Relaxed structures: Pb2CdSn2S5

Films of Pb2CdSn2S5 with (11-20) faces were cut to different thicknesses. Each has the bulk's composition, and bare surfaces. Indices refer to the conventional cell of the ordered crystal (R-3m). The in-plane lattice was held at the bulk's, and all atoms relaxed.

The (11-20) surface of Pb2CdSn2S5 (R-3m), 4.1 Å film, relaxed in r2SCAN:
20
Lattice="16.89 0.0102 0 -1.0062 7.0538 0 0 0 15.036" pbc="T T F"
Pb 6.449 2.083 6.359
Pb 9.435 4.981 6.359
Sn 13.444 0.884 6.52
Sn 2.44 6.18 6.52
S 1.417 1.941 6.613
S 14.467 5.123 6.613
S 8.445 0.005 6.916
S 11.526 2.784 6.977
S 4.358 4.28 6.977
Cd -0.503 3.527 7.389
Cd 0 0 7.647
S 4.861 0.753 8.059
S 7.942 3.532 8.12
S 11.023 6.311 8.059
S 14.97 1.596 8.423
S 0.914 5.468 8.423
Sn 2.943 2.653 8.516
Sn 12.941 4.411 8.516
Pb 9.938 1.454 8.677
Pb 5.946 5.61 8.677

The (11-20) surface of Pb2CdSn2S5 (R-3m), 4.1 Å film, relaxed in PBEsol:
20
Lattice="16.6477 -0.0001 0 -0.996 6.9823 0 0 0 15.036" pbc="T T F"
Pb 6.33 2.097 6.417
Pb 9.322 4.885 6.417
Sn 13.283 0.724 6.553
S 1.396 1.879 6.595
S 14.255 5.103 6.595
Sn 2.368 6.258 6.553
S 8.324 0 6.856
S 11.37 2.7 6.873
S 4.282 4.283 6.873
Cd -0.498 3.491 7.351
Cd 0 0 7.685
S 4.78 0.792 8.163
S 7.826 3.491 8.181
S 10.872 6.191 8.163
S 14.753 1.612 8.441
S 0.898 5.37 8.441
Sn 2.866 2.767 8.483
Sn 12.785 4.215 8.483
Pb 9.82 1.394 8.619
Pb 5.832 5.588 8.619

The (11-20) surface of Pb2CdSn2S5 (R-3m), 6.1 Å film, relaxed in r2SCAN:
30
Lattice="16.89 0.0102 0 -1.0062 7.0538 0 0 0 17.072" pbc="T T F"
S 8.445 0.005 6.494
Sn 13.164 0.956 6.473
Pb 6.538 1.915 6.532
S 11.529 2.744 6.459
S 4.355 4.32 6.459
Pb 9.346 5.149 6.532
Sn 2.72 6.108 6.473
S 0.997 1.694 6.658
S 14.886 5.37 6.658
Cd -0.503 3.527 6.777
Cd 0 0 8.536
S 5.044 0.771 8.536
Pb 10.042 1.526 8.536
S 14.565 1.801 8.536
Sn 2.594 2.746 8.536
S 7.942 3.532 8.536
Sn 13.29 4.318 8.536
S 1.319 5.263 8.536
Pb 5.842 5.538 8.536
S 10.84 6.293 8.536
Cd -0.503 3.527 10.295
S 0.997 1.694 10.414
S 14.886 5.37 10.414
Pb 6.538 1.915 10.54
Pb 9.346 5.149 10.54
S 8.445 0.005 10.578
Sn 13.164 0.956 10.599
S 11.529 2.744 10.613
S 4.355 4.32 10.613
Sn 2.72 6.108 10.599

The (11-20) surface of Pb2CdSn2S5 (R-3m), 6.1 Å film, relaxed in PBEsol:
30
Lattice="16.6477 -0.0001 0 -0.996 6.9823 0 0 0 17.072" pbc="T T F"
S 8.324 0 6.491
Sn 12.973 0.881 6.5
Pb 6.399 1.94 6.502
Pb 9.253 5.042 6.502
Sn 2.679 6.101 6.5
S 11.402 2.789 6.572
S 4.25 4.193 6.572
S 1.029 1.677 6.685
S 14.623 5.305 6.685
Cd -0.498 3.491 6.814
Cd 0 0 8.536
S 4.907 0.793 8.536
Pb 9.839 1.447 8.536
S 14.386 1.751 8.536
Sn 2.638 2.785 8.536
S 7.826 3.491 8.536
Sn 13.013 4.197 8.536
S 1.266 5.231 8.536
Pb 5.813 5.535 8.536
S 10.744 6.19 8.536
Cd -0.498 3.491 10.258
S 1.029 1.677 10.387
S 14.623 5.305 10.387
S 11.402 2.789 10.5
S 4.25 4.193 10.5
S 8.324 0 10.581
Sn 12.973 0.881 10.572
Pb 6.399 1.94 10.57
Pb 9.253 5.042 10.57
Sn 2.679 6.101 10.572

The (11-20) surface of Pb2CdSn2S5 (R-3m), 8.1 Å film, relaxed in r2SCAN:
40
Lattice="16.89 0.0102 0 -1.0062 7.0538 0 0 0 19.108" pbc="T T F"
Sn 13.375 0.805 6.212
S 1.38 1.904 6.24
Pb 6.495 2.088 6.152
Pb 9.389 4.976 6.152
S 14.504 5.16 6.24
Sn 2.508 6.258 6.212
S 11.529 2.727 6.525
S 4.355 4.337 6.525
S 8.445 0.005 6.615
Cd -0.503 3.527 6.888
Cd 0 0 7.296
S 4.865 0.816 7.862
S 11.019 6.248 7.862
S 14.956 1.661 8.039
S 7.942 3.532 7.975
S 0.927 5.403 8.039
Sn 2.856 2.833 8.135
Sn 13.028 4.231 8.135
Pb 10.026 1.408 8.373
Pb 5.858 5.656 8.373
Pb 6.361 2.129 10.735
Pb 9.523 4.935 10.735
Sn 13.531 0.704 10.973
Sn 2.353 6.36 10.973
S 8.445 0.005 11.133
S 1.431 1.876 11.069
S 14.453 5.188 11.069
S 11.522 2.721 11.246
S 4.362 4.343 11.246
Cd -0.503 3.527 11.812
Cd 0 0 12.22
S 7.942 3.532 12.493
S 4.858 0.811 12.583
S 11.026 6.253 12.583
S 15.007 1.634 12.868
Sn 3.011 2.732 12.896
Sn 12.872 4.332 12.896
S 0.877 5.43 12.868
Pb 9.892 1.449 12.956
Pb 5.992 5.615 12.956

The (11-20) surface of Pb2CdSn2S5 (R-3m), 8.1 Å film, relaxed in PBEsol:
40
Lattice="16.6477 -0.0001 0 -0.996 6.9823 0 0 0 19.108" pbc="T T F"
Pb 6.338 2.08 6.318
Pb 9.314 4.902 6.318
Sn 13.21 0.718 6.437
S 1.331 1.846 6.392
S 14.32 5.136 6.392
Sn 2.441 6.265 6.437
S 8.324 0 6.571
S 11.377 2.656 6.562
S 4.275 4.326 6.562
Cd -0.498 3.491 7.015
Cd 0 0 7.5
S 4.781 0.835 8.127
S 7.826 3.491 8.108
S 10.871 6.147 8.127
S 14.745 1.684 8.278
Sn 2.787 2.897 8.286
Sn 12.865 4.085 8.286
S 0.907 5.298 8.278
Pb 9.852 1.358 8.399
Pb 5.799 5.624 8.399
Pb 6.297 2.133 10.709
Pb 9.354 4.849 10.709
Sn 13.363 0.594 10.822
S 1.405 1.807 10.83
S 14.247 5.176 10.83
Sn 2.289 6.389 10.822
S 8.324 0 11
S 11.369 2.656 10.981
S 4.283 4.326 10.981
Cd -0.498 3.491 11.608
Cd 0 0 12.093
S 4.773 0.835 12.546
S 7.826 3.491 12.537
S 10.879 6.147 12.546
S 14.818 1.645 12.716
Sn 2.939 2.773 12.671
Sn 12.712 4.209 12.671
S 0.833 5.337 12.716
Pb 9.812 1.411 12.79
Pb 5.84 5.571 12.79
